Relaxed structures: CdGa2O4

In CdGa2O4, every Ga atom was replaced by Al, Sc or In. Each began in the structure of CdGa2O4, and the atoms and the lattice relaxed within its symmetry.

CdSc2O4 (Fd-3m), relaxed in r2SCAN (VASP):
{"group": "Fd-3m", "origin": 2, "cell": {"a": 9.028}, "sites": [["Cd", "8a", 0.125, 0.125, 0.125], ["O", "32e", 0.0156, 0.0156, 0.7344], ["Sc", "16d", 0, 0, 0.5]]}

CdIn2O4 (Fd-3m), relaxed in r2SCAN (VASP):
{"group": "Fd-3m", "origin": 2, "cell": {"a": 9.225}, "sites": [["Cd", "8a", 0.125, 0.125, 0.125], ["In", "16d", 0, 0, 0.5], ["O", "32e", 0.0133, 0.0133, 0.7367]]}

CdAl2O4 (Fd-3m), held on the lattice of CdGa2O4, relaxed in r2SCAN (VASP):
{"group": "Fd-3m", "origin": 2, "cell": {"a": 8.634}, "sites": [["Al", "16d", 0, 0, 0.5], ["Cd", "8a", 0.125, 0.125, 0.125], ["O", "32e", 0.021, 0.021, 0.729]]}

CdAl2O4 (Fd-3m), held on the lattice of CdGa2O4, relaxed in PBEsol (VASP):
{"group": "Fd-3m", "origin": 2, "cell": {"a": 8.633}, "sites": [["Al", "16d", 0, 0, 0.5], ["Cd", "8a", 0.125, 0.125, 0.125], ["O", "32e", 0.0207, 0.0207, 0.7293]]}
